Relaxed structures: Zr3TiO8

One point defect at a time was put into Zr3TiO8: O vacancy (4-fold site); O vacancy (3-fold site); Zr interstitial. The perfect cell has 24 atoms. Its lattice was held, and the atoms relaxed.

A neutral O vacancy (4-fold site) in Zr3TiO8 (I-42m), 24-atom cell, relaxed in PBEsol (VASP):
23
Lattice="0 3.5534 5.1908 0 -3.5534 5.1908 7.1068 0 0" pbc="T T T"
O 1.823 0.194 1.613
O 5.373 -0.212 1.652
Ti 5.302 -1.777 2.62
Ti 1.631 1.777 2.625
Zr 5.273 1.777 2.611
O 3.687 -1.777 3.546
O 3.334 1.777 3.532
O 6.888 -1.777 3.62
O 1.721 -0.196 4.16
O 5.346 0.337 4.232
Zr 7.086 -3.515 5.233
Zr 3.518 0.017 5.16
Zr 7.086 -0.038 5.233
O 3.982 -1.777 6.059
O 0.354 1.777 6.071
O 3.289 1.777 6.174
O 6.952 -1.777 6.358
O 1.823 -0.194 6.804
O 5.373 0.212 6.843
Zr 1.769 1.777 7.746
O 5.346 -0.337 9.423
O 1.721 0.196 9.351
Zr 3.518 -0.017 10.35

A neutral Zr interstitial in Zr3TiO8 (I-42m), 24-atom cell, relaxed in PBEsol (VASP):
25
Lattice="0 3.5534 5.1908 0 -3.5534 5.1908 7.1068 0 0" pbc="T T T"
Zr 0 0 0.136
O 5.463 -0.166 1.569
O 1.644 0.166 1.569
Zr 3.553 0 2.601
O 3.74 -1.911 3.589
O 3.367 1.911 3.589
O 6.932 -1.693 3.707
O 0.175 1.693 3.707
O 1.871 -0.25 4.127
O 5.236 0.25 4.127
Zr 0 0 5.064
Zr 3.553 0 5.442
O 3.773 -1.879 6.282
O 6.969 -1.711 6.273
O 0.137 1.711 6.273
O 3.333 1.879 6.282
O 1.795 -0.145 6.698
O 5.312 0.145 6.698
Ti 1.655 -1.684 7.764
Zr 5.48 -1.663 7.79
Zr 1.627 1.663 7.79
Ti 5.452 1.684 7.764
O 5.433 -0.166 9.292
O 1.673 0.166 9.292
Zr 3.553 0 10.131
